Tetragonal Cs2OsO4 from first principles

This crystal was modelled from Rb2OsO4 (I-42m) by replacing Rb by Cs.

Structure relaxed by HSE06 in the program VASP. Relaxed separately: r2SCAN (VASP), the machine-learned potential MACE-MPA-0 and the hybrid PBEsol0 (VASP).

Computing times, on virtual CPUs of a shared Intel Xeon server
Method | k-points | One run
HSE06 (VASP) | 2×2×2 | 5.1 min on 1 CPU
r2SCAN (VASP) | 6×6×6 | 3.9 min on 1 CPU
PBEsol0 (VASP) | 3×3×3 | 2.3 min on 16 CPUs
MACE-MPA-0 | n/a | under 1 s on 1 CPU
One run is the wall time to compute the 7-atom cell from scratch, at fixed geometry with those k-points, plus any analysis of its bands, orbitals and charges, which differs between methods. Semilocal runs correct the energies, forces and stresses of HSE06 (VASP) and PBEsol0 (VASP) for a coarse k-mesh, and a single run's time leaves them out.

The PBEsol0 k-mesh misses a band edge, which was reached by a step of 0.11 eV along the r2SCAN bands. Spin-orbit coupling is left out of the properties listed below, though the crystal holds Os. PBEsol0 is a global hybrid on PBEsol. The HSE06 k-mesh is coarse, which can put its gap about 0.1 eV off.

Band gap (eV): HSE06 gives 2.55, r2SCAN gives 1.73, PBEsol0 gives 3.39
Formation energy (eV/atom): HSE06 gives −1.288, r2SCAN gives −1.474, MACE-MPA-0 gives −1.539
Volume per atom (Å³): HSE06 gives 29.59, r2SCAN gives 28.67, MACE-MPA-0 gives 29.06, PBEsol0 gives 27.96
Bulk modulus (GPa): HSE06 gives 14, r2SCAN gives 15
Harmonic-mean electron mass (m_e): r2SCAN gives 3.459
Shear modulus (GPa): HSE06 gives 3, r2SCAN gives 3
Debye temperature from elasticity (K): HSE06 gives 97, r2SCAN gives 89

In HSE06 the gap is indirect; the valence edge is mainly Os d and O p; the conduction edge is mainly Os d and O p. Local-orbital LDA in the program SIESTA disagrees on the volume per atom, giving 25.38 Å³.

At 0 K, PBEsol in the program VASP finds no imaginary vibration at the zone centre, though local-orbital LDA in the program SIESTA finds almost no stiffness against one strain.

{"space_group": "I-42m (No. 121)", "abc_angstrom": [6.887, 6.887, 8.732], "angles": [90, 90, 90], "sites": [["O", "8i", 0.1725, 0.1725, 0.0668], ["Cs", "4d", 0, 0.5, 0.25], ["Os", "2a", 0, 0, 0]]}

Cs has 4 O at 3.01 Å; Os has 4 O at 1.78 Å.